Rb2Pb2AsP (R3m)

This crystal was modelled from CsPbAs (R3m) by making a 1 + 1 superlattice of As and P (0001) planes (on the ordered crystal's own axes), then replacing Cs by Rb.

We optimised the atoms and lattice with plane-wave HSE06 in VASP, keeping the symmetry. We then ran G0W0@PBE (VASP) on the result. For comparison we relaxed it with r2SCAN (VASP).

Computing times, on virtual CPUs of a shared Intel Xeon server
Method | k-points | One run
HSE06 (VASP) | 4×4×4 | 10 min on 16 CPUs
r2SCAN (VASP) | 7×7×7 | 4.9 min on 1 CPU
r2SCAN+rVV10 (VASP) | 7×7×7 | 9.5 min on 1 CPU
rMGGAC (VASP) | 7×7×7 | 8.7 min on 2 CPUs
r2SCAN50 (VASP) | 4×4×4 | 7.2 min on 16 CPUs
G0W0@PBE (VASP) | 4×4×4 | 25 min on 16 CPUs
evGW0@r2SCAN (VASP) | 3×3×3 | 17 min on 16 CPUs
One run is the wall time to compute the 6-atom cell from scratch, at fixed geometry with those k-points, plus any analysis of its bands, orbitals and charges, which differs between methods. Semilocal runs correct the energies, forces and stresses of HSE06 (VASP) for a coarse k-mesh, and a single run's time leaves them out.

The G0W0@PBE k-mesh misses a band edge, which was reached by a step of 0.31 eV along the r2SCAN bands. Spin-orbit coupling is left out of the properties listed below, though the crystal holds Pb. The formation energy's elemental references include orthorhombic P. The HSE06 k-mesh is coarse, which can put its gap about 0.05 eV off.

The crystal is trigonal, R3m (No. 160, hexagonal axes), with a = 4.248 Å, c = 39.932 Å. Its sites are P 3a (0, 0, 0.8910); As 3a (0, 0, 0.3904); Rb 3a (0, 0, 0.9994), 3a (0, 0, 0.5017); Pb 3a (0, 0, 0.2561), 3a (0, 0, 0.7578).

Property | HSE06 | G0W0@PBE | r2SCAN
Band gap (eV) | 0.70 | 0.52 | 0.60
Formation energy (eV/atom) | −0.328 | n/a | −0.424
Volume per atom (Å³) | 34.67 | n/a | 34.61
Harmonic-mean electron mass (m_e) | 0.207 | n/a | 0.301

In HSE06 the gap is indirect. The self-consistent evGW0@r2SCAN in the program VASP gives a band gap of 0.47 eV. r2SCAN50 typically makes a semiconductor's gap 2.2 eV too wide. The hybrid r2SCAN50 in the program VASP disagrees on the band gap, giving 1.98 eV. PBEsol in the program VASP disagrees on the harmonic-mean electron mass, giving 0.443 m_e.

At 0 K, the machine-learned potential SevenNet-l3i5 finds no imaginary vibration in a supercell of 24 atoms.